Crystal record: Na2Al2OSe3 (C2)

Na2Al2OSe3 was built from Na2Ga2SSe3 (C2) by replacing S by O, then replacing Ga by Al.

We optimised the atoms and lattice with plane-wave r2SCAN in our DFT code, keeping the symmetry. For comparison we relaxed it with the hybrid HSE06 (our DFT code) and PBEsol (our DFT code).

Computing times, on virtual CPUs of a shared AMD EPYC server
Method | k-points | One run
r2SCAN (our DFT code) | 5×5×5 | 73 s on 1 CPU
PBEsol (our DFT code) | 5×5×5 | 43 s on 1 CPU
r2SCAN+D4 (our DFT code) | 5×5×5 | 38 s on 1 CPU
HSE06 (our DFT code) | 3×3×3 | 62 s on 1 CPU
HISS (our DFT code) | 3×3×3 | 80 s on 1 CPU
One run is the wall time to compute the 8-atom cell from scratch, at fixed geometry with those k-points, plus any analysis of its bands, orbitals and charges, which differs between methods. Semilocal runs correct the energies, forces and stresses of HSE06 (our DFT code) and HISS (our DFT code) for a coarse k-mesh, and a single run's time leaves them out.

The HSE06 k-mesh is coarse, which can put its gap about 0.05 eV off.

The crystal is monoclinic (C2). Its primitive cell in fractional coordinates:
a, b, c = 6.087, 6.087, 6.086 Å; α, β, γ = 114.38°, 114.38°, 63.3°
Na 0.135 0.0606 0.8071
Na 0.9394 0.865 0.1929
O 0.3362 0.6638 0.5
Al 0.5679 0.647 0.3865
Al 0.353 0.4321 0.6135
Se 0.6567 0.3433 0
Se 0.964 0.5475 0.7018
Se 0.4525 0.036 0.2982

Al has 1 O at 1.76 and 3 Se at 2.37 to 2.41 Å.

At 0 K, r2SCAN finds no imaginary vibration at the zone centre, though the machine-learned potential MACE-MPA-0+D3(BJ) finds a vibration that is very soft or unstable.

Property | Method and value
Band gap (eV) | r2SCAN gives 2.81, HSE06 gives 3.15, PBEsol gives 2.11
Formation energy (eV/atom) | r2SCAN gives −1.591, HSE06 gives −1.523, PBEsol gives −1.377
Volume per atom (Å³) | r2SCAN gives 22.02, HSE06 gives 22.19, PBEsol gives 21.77
Mean static permittivity | r2SCAN gives 9.7, PBEsol gives 10.6
Bulk modulus (GPa) | HSE06 gives 35, PBEsol gives 34
Harmonic-mean electron mass (m_e) | r2SCAN gives 0.271, HSE06 gives 0.262, PBEsol gives 0.242

In r2SCAN the gap is indirect; the valence edge is mainly Se p; the conduction edge is mainly Na s and Se s. HLE16 in the program VASP disagrees on the harmonic-mean electron mass, giving 0.401 m_e.